Relaxed structures: Y2Sc5N7

Films of Y2Sc5N7 were cut with (001) or (100) faces. Each has the bulk's composition, and bare surfaces. Indices refer to the conventional cell of the ordered crystal (C2/m). On the cubic axes of the simpler crystal in which Sc and Y aren't told apart, (001) is of the type {210} and (100) is of the type {310}. The in-plane lattice was held at the bulk's, and all atoms relaxed.

Y2Sc5N7 (C2/m), relaxed in HSE06:
{"group": "C2/m", "cell": {"a": 10.313, "b": 4.629, "c": 7.272, "beta": 98.04}, "sites": [["N", "2c", 0, 0, 0.5], ["N", "4i", 0.0641, 0.5, 0.211], ["N", "4i", 0.14, 0, 0.9387], ["N", "4i", 0.2115, 0.5, 0.6525], ["Sc", "2d", 0, 0.5, 0.5], ["Sc", "4i", 0.0693, 0, 0.2083], ["Sc", "4i", 0.1405, 0.5, 0.9288], ["Y", "4i", 0.2145, 0, 0.6472]]}

Y2Sc5N7 (C2/m), relaxed in PBEsol:
{"group": "C2/m", "cell": {"a": 10.261, "b": 4.605, "c": 7.239, "beta": 98.06}, "sites": [["N", "2c", 0, 0, 0.5], ["N", "4i", 0.0641, 0.5, 0.211], ["N", "4i", 0.1401, 0, 0.9386], ["N", "4i", 0.2117, 0.5, 0.6526], ["Sc", "2d", 0, 0.5, 0.5], ["Sc", "4i", 0.0691, 0, 0.2087], ["Sc", "4i", 0.1408, 0.5, 0.9294], ["Y", "4i", 0.2147, 0, 0.6472]]}

Y2Sc5N7 (C2/m), relaxed in r2SCAN:
{"group": "C2/m", "cell": {"a": 10.338, "b": 4.64, "c": 7.291, "beta": 98.05}, "sites": [["N", "2c", 0, 0, 0.5], ["N", "4i", 0.064, 0.5, 0.211], ["N", "4i", 0.14, 0, 0.9388], ["N", "4i", 0.2115, 0.5, 0.6526], ["Sc", "2d", 0, 0.5, 0.5], ["Sc", "4i", 0.0693, 0, 0.2082], ["Sc", "4i", 0.1405, 0.5, 0.9288], ["Y", "4i", 0.2145, 0, 0.6473]]}

The (001) surface of Y2Sc5N7 (C2/m), 14.3 Å film, relaxed in HSE06:
28
Lattice="5.6524 -0.0006 0 -1.8954 4.2237 0 0 0 26.4551" pbc="T T F"
N 2.606 3.706 6.579
Sc 3.519 1.579 6.652
Sc 0.379 0.17 7.698
N -0.612 2.262 7.728
N 2.357 1.058 8.38
Y 1.379 3.156 8.412
Sc 4.254 1.909 9.696
N 3.271 4.005 9.667
Y 1.427 0.64 10.687
N 0.431 2.731 10.732
N 3.352 1.504 11.714
Sc 2.358 3.595 11.714
Sc -0.48 2.322 12.72
N 0.453 0.203 12.773
Sc 2.376 1.066 13.735
N 1.444 3.185 13.682
N 4.197 1.883 14.742
Sc 3.295 4.016 14.741
N 1.465 0.657 15.723
Y 0.469 2.748 15.768
Sc 3.294 1.478 16.759
N 2.382 3.606 16.788
Y 0.517 0.232 18.043
N -0.46 2.331 18.076
N 2.509 1.126 18.727
Sc 1.517 3.218 18.757
Sc 4.03 1.808 19.803
N 3.048 3.905 19.876

The (001) surface of Y2Sc5N7 (C2/m), 14.3 Å film, relaxed in PBEsol:
28
Lattice="5.6236 0 0 -1.8853 4.2012 0 0 0 26.4551" pbc="T T F"
N 2.583 3.683 6.613
Sc 3.49 1.566 6.675
Sc 0.382 0.172 7.722
N -0.608 2.251 7.745
N 2.353 1.056 8.415
Y 1.372 3.139 8.447
Sc 4.228 1.897 9.709
N 3.258 3.986 9.677
Y 1.422 0.638 10.697
N 0.435 2.719 10.743
N 3.337 1.498 11.721
Sc 2.349 3.578 11.722
Sc -0.475 2.311 12.723
N 0.451 0.202 12.774
Sc 2.362 1.06 13.732
N 1.436 3.168 13.681
N 4.173 1.873 14.735
Sc 3.277 3.994 14.733
N 1.452 0.652 15.712
Y 0.465 2.732 15.758
Sc 3.282 1.473 16.746
N 2.367 3.586 16.778
Y 0.515 0.231 18.008
N -0.466 2.314 18.04
N 2.495 1.12 18.71
Sc 1.505 3.199 18.733
Sc 4.021 1.804 19.78
N 3.042 3.889 19.842

The (001) surface of Y2Sc5N7 (C2/m), 14.3 Å film, relaxed in r2SCAN:
28
Lattice="5.666 -0.0001 0 -1.8996 4.2331 0 0 0 26.4551" pbc="T T F"
Sc 3.525 1.582 6.633
N 2.611 3.715 6.565
Sc 0.381 0.171 7.685
N -0.614 2.267 7.714
N 2.367 1.062 8.374
Y 1.382 3.163 8.402
Sc 4.263 1.913 9.686
N 3.281 4.015 9.655
Y 1.432 0.643 10.68
N 0.434 2.738 10.727
N 3.361 1.508 11.71
Sc 2.364 3.604 11.712
Sc -0.481 2.327 12.718
N 0.453 0.203 12.773
Sc 2.382 1.069 13.738
N 1.448 3.193 13.682
N 4.206 1.887 14.745
Sc 3.303 4.025 14.743
N 1.467 0.658 15.728
Y 0.469 2.753 15.775
Sc 3.304 1.483 16.769
N 2.387 3.614 16.8
Y 0.519 0.233 18.053
N -0.466 2.334 18.082
N 2.515 1.129 18.741
Sc 1.52 3.225 18.771
Sc 4.042 1.814 19.822
N 3.056 3.914 19.89

The (100) surface of Y2Sc5N7 (C2/m), 10.2 Å film, relaxed in HSE06:
28
Lattice="4.6295 0 0 0 7.2724 0 0 0 22.4438" pbc="T T F"
Y 2.315 1.91 6.415
N 0 1.896 6.589
N 2.315 7.177 7.33
Sc 0 7.211 7.41
N 0 5.134 8.093
Sc 2.315 5.188 8.085
Sc 0 2.951 8.415
N 2.315 2.939 8.462
N 0 0.7 9.382
Sc 2.315 0.712 9.419
Sc 0 5.807 10.142
N 2.315 5.87 10.093
Y 2.315 3.639 10.854
N 0 3.731 10.942
N 2.315 1.374 11.501
Y 0 1.466 11.589
Sc 2.315 6.57 12.301
N 0 6.507 12.35
Sc 0 4.393 13.025
N 2.315 4.405 13.062
N 0 2.166 13.982
Sc 2.315 2.154 14.029
Sc 0 7.19 14.358
N 2.315 7.244 14.351
Sc 2.315 5.166 15.034
N 0 5.201 15.114
N 2.315 3.209 15.855
Y 0 3.195 16.029

The (100) surface of Y2Sc5N7 (C2/m), 10.2 Å film, relaxed in PBEsol:
28
Lattice="4.6048 0 0 0 7.2389 0 0 0 22.4438" pbc="T T F"
Y 2.302 1.921 6.441
N 0 1.899 6.627
N 2.302 7.153 7.344
Sc 0 7.181 7.425
N 0 5.114 8.11
Sc 2.302 5.165 8.095
Sc 0 2.934 8.456
N 2.302 2.921 8.487
N 0 0.701 9.391
Sc 2.302 0.715 9.429
Sc 0 5.788 10.147
N 2.302 5.845 10.096
Y 2.302 3.624 10.849
N 0 3.713 10.94
N 2.302 1.368 11.504
Y 0 1.458 11.594
N 0 6.476 12.348
Sc 2.302 6.533 12.297
Sc 0 4.367 13.014
N 2.302 4.381 13.052
Sc 2.302 2.147 13.988
N 0 2.161 13.956
Sc 0 7.156 14.349
N 2.302 7.206 14.334
Sc 2.302 5.14 15.019
N 0 5.167 15.1
N 2.302 3.182 15.817
Y 0 3.16 16.003

The (100) surface of Y2Sc5N7 (C2/m), 10.2 Å film, relaxed in r2SCAN:
28
Lattice="4.6398 0 0 0 7.2916 0 0 0 22.4438" pbc="T T F"
Y 2.32 1.922 6.402
N 0 1.906 6.585
N 2.32 7.2 7.322
Sc 0 7.232 7.402
N 0 5.149 8.09
Sc 2.32 5.203 8.076
Sc 0 2.96 8.413
N 2.32 2.945 8.461
N 0 0.702 9.376
Sc 2.32 0.716 9.415
Sc 0 5.823 10.139
N 2.32 5.886 10.088
Y 2.32 3.649 10.85
N 0 3.742 10.943
N 2.32 1.377 11.501
Y 0 1.47 11.594
Sc 2.32 6.587 12.305
N 0 6.524 12.356
Sc 0 4.403 13.029
N 2.32 4.416 13.068
N 0 2.174 13.983
Sc 2.32 2.159 14.031
Sc 0 7.207 14.368
N 2.32 7.262 14.353
Sc 2.32 5.178 15.042
N 0 5.21 15.122
N 2.32 3.213 15.859
Y 0 3.196 16.041
